Relaxed structures: Cs5AgO2Te

One point defect at a time was put into Cs5AgO2Te: O vacancy; Ag vacancy; Te-on-Ag antisite. The perfect cell has 36 atoms. Its lattice was held, and the atoms relaxed.

Cs5AgO2Te (P4/mmm), relaxed in r2SCAN+D4:
{"group": "P4/mmm", "cell": {"a": 5.946, "c": 9.878}, "sites": [["Ag", "1b", 0, 0, 0.5], ["Cs", "1a", 0, 0, 0], ["Cs", "4i", 0, 0.5, 0.2655], ["O", "2g", 0, 0, 0.2964], ["Te", "1c", 0.5, 0.5, 0]]}

A neutral O vacancy in Cs5AgO2Te (P4/mmm), 36-atom cell, relaxed in r2SCAN:
{"group": "I4mm", "cell": {"a": 11.94, "c": 19.813}, "sites": [["Ag", "2a", 0, 0, 0.2522], ["Ag", "2a", 0, 0, 0.7553], ["Ag", "4b", 0, 0.5, 0.2497], ["Cs", "2a", 0, 0, 0.5033], ["Cs", "2a", 0, 0, 0.9941], ["Cs", "4b", 0, 0.5, 0.4952], ["Cs", "8d", 0, 0.2434, 0.3661], ["Cs", "8d", 0, 0.248, 0.6329], ["Cs", "8d", 0, 0.2528, 0.8658], ["Cs", "8d", 0, 0.2632, 0.1306], ["O", "2a", 0, 0, 0.3645], ["O", "2a", 0, 0, 0.6542], ["O", "2a", 0, 0, 0.8571], ["O", "4b", 0, 0.5, 0.1476], ["O", "4b", 0, 0.5, 0.3509], ["Te", "8c", 0.2477, 0.2477, 0.001]]}

A neutral O vacancy in Cs5AgO2Te (P4/mmm), 36-atom cell, relaxed in PBEsol:
{"group": "I4mm", "cell": {"a": 11.783, "c": 19.494}, "sites": [["Ag", "2a", 0, 0, 0.2511], ["Ag", "2a", 0, 0, 0.7556], ["Ag", "4b", 0, 0.5, 0.2495], ["Cs", "2a", 0, 0, 0.5033], ["Cs", "2a", 0, 0, 0.9947], ["Cs", "4b", 0, 0.5, 0.4954], ["Cs", "8d", 0, 0.2435, 0.3664], ["Cs", "8d", 0, 0.2481, 0.6319], ["Cs", "8d", 0, 0.2527, 0.8668], ["Cs", "8d", 0, 0.2621, 0.1302], ["O", "2a", 0, 0, 0.3643], ["O", "2a", 0, 0, 0.6537], ["O", "2a", 0, 0, 0.8583], ["O", "4b", 0, 0.5, 0.1465], ["O", "4b", 0, 0.5, 0.3516], ["Te", "8c", 0.2478, 0.2478, 0.001]]}

A neutral O vacancy in Cs5AgO2Te (P4/mmm), 36-atom cell, relaxed in r2SCAN+D4:
{"group": "I4mm", "cell": {"a": 11.891, "c": 19.757}, "sites": [["Ag", "2a", 0, 0, 0.2518], ["Ag", "2a", 0, 0, 0.7555], ["Ag", "4b", 0, 0.5, 0.2496], ["Cs", "2a", 0, 0, 0.5032], ["Cs", "2a", 0, 0, 0.9947], ["Cs", "4b", 0, 0.5, 0.4954], ["Cs", "8d", 0, 0.2437, 0.3659], ["Cs", "8d", 0, 0.248, 0.633], ["Cs", "8d", 0, 0.2527, 0.8657], ["Cs", "8d", 0, 0.2625, 0.1307], ["O", "2a", 0, 0, 0.3643], ["O", "2a", 0, 0, 0.6543], ["O", "2a", 0, 0, 0.8575], ["O", "4b", 0, 0.5, 0.1473], ["O", "4b", 0, 0.5, 0.351], ["Te", "8c", 0.2478, 0.2478, 0.0009]]}

A neutral Ag vacancy in Cs5AgO2Te (P4/mmm), 36-atom cell, spin-polarized, relaxed in r2SCAN:
{"group": "I4/mmm", "cell": {"a": 11.94, "c": 19.813}, "sites": [["Ag", "2b", 0, 0, 0.5], ["Ag", "4c", 0, 0.5, 0], ["Cs", "4d", 0, 0.5, 0.25], ["Cs", "4e", 0, 0, 0.2561], ["Cs", "16n", 0, 0.2399, 0.1163], ["Cs", "16n", 0, 0.2507, 0.3824], ["O", "4e", 0, 0, 0.1135], ["O", "4e", 0, 0, 0.3992], ["O", "8g", 0, 0.5, 0.1008], ["Te", "8f", 0.25, 0.25, 0.25]]}

A neutral Ag vacancy in Cs5AgO2Te (P4/mmm), 36-atom cell, spin-polarized, relaxed in PBEsol:
{"group": "I4/mmm", "cell": {"a": 11.783, "c": 19.494}, "sites": [["Ag", "2b", 0, 0, 0.5], ["Ag", "4c", 0, 0.5, 0], ["Cs", "4d", 0, 0.5, 0.25], ["Cs", "4e", 0, 0, 0.2562], ["Cs", "16n", 0, 0.239, 0.1173], ["Cs", "16n", 0, 0.2511, 0.3815], ["O", "4e", 0, 0, 0.1142], ["O", "4e", 0, 0, 0.3985], ["O", "8g", 0, 0.5, 0.1016], ["Te", "8f", 0.25, 0.25, 0.25]]}

A neutral Ag vacancy in Cs5AgO2Te (P4/mmm), 36-atom cell, spin-polarized, relaxed in r2SCAN+D4:
{"group": "I4/mmm", "cell": {"a": 11.891, "c": 19.757}, "sites": [["Ag", "2b", 0, 0, 0.5], ["Ag", "4c", 0, 0.5, 0], ["Cs", "4d", 0, 0.5, 0.25], ["Cs", "4e", 0, 0, 0.2556], ["Cs", "16n", 0, 0.2402, 0.1157], ["Cs", "16n", 0, 0.2506, 0.3824], ["O", "4e", 0, 0, 0.1127], ["O", "4e", 0, 0, 0.399], ["O", "8g", 0, 0.5, 0.101], ["Te", "8f", 0.25, 0.25, 0.25]]}

A neutral Te-on-Ag antisite in Cs5AgO2Te (P4/mmm), 36-atom cell, spin-polarized, relaxed in r2SCAN:
{"group": "I4/mmm", "cell": {"a": 11.94, "c": 19.813}, "sites": [["Ag", "2b", 0, 0, 0.5], ["Ag", "4c", 0, 0.5, 0], ["Cs", "4d", 0, 0.5, 0.25], ["Cs", "4e", 0, 0, 0.2535], ["Cs", "16n", 0, 0.2503, 0.3832], ["Cs", "16n", 0, 0.2525, 0.1181], ["O", "4e", 0, 0, 0.1072], ["O", "4e", 0, 0, 0.3987], ["O", "8g", 0, 0.5, 0.1017], ["Te", "2a", 0, 0, 0], ["Te", "8f", 0.25, 0.25, 0.25]]}

A neutral Te-on-Ag antisite in Cs5AgO2Te (P4/mmm), 36-atom cell, spin-polarized, relaxed in PBEsol:
{"group": "I4/mmm", "cell": {"a": 11.783, "c": 19.494}, "sites": [["Ag", "2b", 0, 0, 0.5], ["Ag", "4c", 0, 0.5, 0], ["Cs", "4d", 0, 0.5, 0.25], ["Cs", "4e", 0, 0, 0.2533], ["Cs", "16n", 0, 0.2502, 0.118], ["Cs", "16n", 0, 0.2511, 0.3818], ["O", "4e", 0, 0, 0.11], ["O", "4e", 0, 0, 0.3983], ["O", "8g", 0, 0.5, 0.1024], ["Te", "2a", 0, 0, 0], ["Te", "8f", 0.25, 0.25, 0.25]]}

A neutral Te-on-Ag antisite in Cs5AgO2Te (P4/mmm), 36-atom cell, spin-polarized, relaxed in r2SCAN+D4:
{"group": "I4/mmm", "cell": {"a": 11.891, "c": 19.757}, "sites": [["Ag", "2b", 0, 0, 0.5], ["Ag", "4c", 0, 0.5, 0], ["Cs", "4d", 0, 0.5, 0.25], ["Cs", "4e", 0, 0, 0.2535], ["Cs", "16n", 0, 0.2503, 0.3833], ["Cs", "16n", 0, 0.2525, 0.1181], ["O", "4e", 0, 0, 0.1074], ["O", "4e", 0, 0, 0.3985], ["O", "8g", 0, 0.5, 0.1019], ["Te", "2a", 0, 0, 0], ["Te", "8f", 0.25, 0.25, 0.25]]}
